Crystal record: CdMn2SSe2 (Imm2)

CdMn2SSe2 was modelled from CdZn2SSe2 (Imm2; itself made from ZnSe by substitution) by replacing Zn by Mn.

We optimised the atoms and lattice with plane-wave r2SCAN in VASP, keeping the symmetry. We then ran the hybrid HSE06 (VASP) on the result. For comparison we relaxed it with PBEsol (VASP).

Computing times, on virtual CPUs of a shared Intel Xeon server
Method | k-points | One run
r2SCAN (VASP) | 9×9×9 | not given
r2SCAN (GPAW) | 9×9×9 | 15 min on 8 CPUs
PBEsol (VASP) | 9×9×9 | not given
HSE06 (VASP) | 5×5×5 | not given
PBEsol+DMFT (w2dynamics) | 8×8×8 | not given
One run is the wall time to compute the 6-atom cell from scratch, at fixed geometry with those k-points, plus any analysis of its bands, orbitals and charges, which differs between methods. DMFT's k-points and times are for primitive cells, which can have fewer atoms, and one run covers its bands and all the iterations of its loop.

The formation energy's elemental references include antiferromagnetic fcc Mn and the S8 molecule. Bulk CdMn2SSe2 was computed with parallel spins. At its relaxed geometry under PBEsol, the lower of two antiparallel starts ends about 195 meV per magnetic atom lower, so the moment, gap and stability given are not the ground state's.

Property | Method and value
Band gap (eV) | r2SCAN gives 0.82, HSE06 gives 1.58, PBEsol gives 0.12
Formation energy (eV/atom) | r2SCAN gives −0.890, PBEsol gives −0.364
Spin moment per atom (μB) | r2SCAN gives 1.67, HSE06 gives 1.67, PBEsol gives 1.67
Volume per atom (Å³) | r2SCAN gives 25.58, PBEsol gives 24.61

In r2SCAN the valence edge is mainly Se p and Mn d; the conduction edge is mainly Se s, Cd s and Mn s. In GPAW, r2SCAN gives a band gap of 0.72 eV. Dynamical mean-field theory (PBEsol+DMFT in w2dynamics; U = 6 eV and J = 0.76 eV on Mn d; a static U of 3 eV on S p and 3 eV on Se p) describes the paramagnet at 600 K. Such results depend on U and J, and a gap is typically 0.6 eV off. The paramagnet is an insulator, whose gap is set by a wide band with few states. It has a gap of about 1.7 eV and unscreened d moments of up to 4.8 μB.

At 0 K, the machine-learned potential MACE-MPA-0 finds no imaginary vibration in a supercell of 24 atoms.

The crystal is orthorhombic (Imm2). Its primitive cell in extended XYZ format, in Å:
6
Lattice="-4.1731 0 0 0 0 -5.8979 2.0865 -6.2353 -2.949" pbc="T T T"
S -2.087 0 -1.566
Mn -2.087 -2.014 -2.91
Mn 0 -4.222 -5.859
Se 0 -2.131 -4.382
Se -2.087 -4.104 -7.331
Cd 0 0 -0.07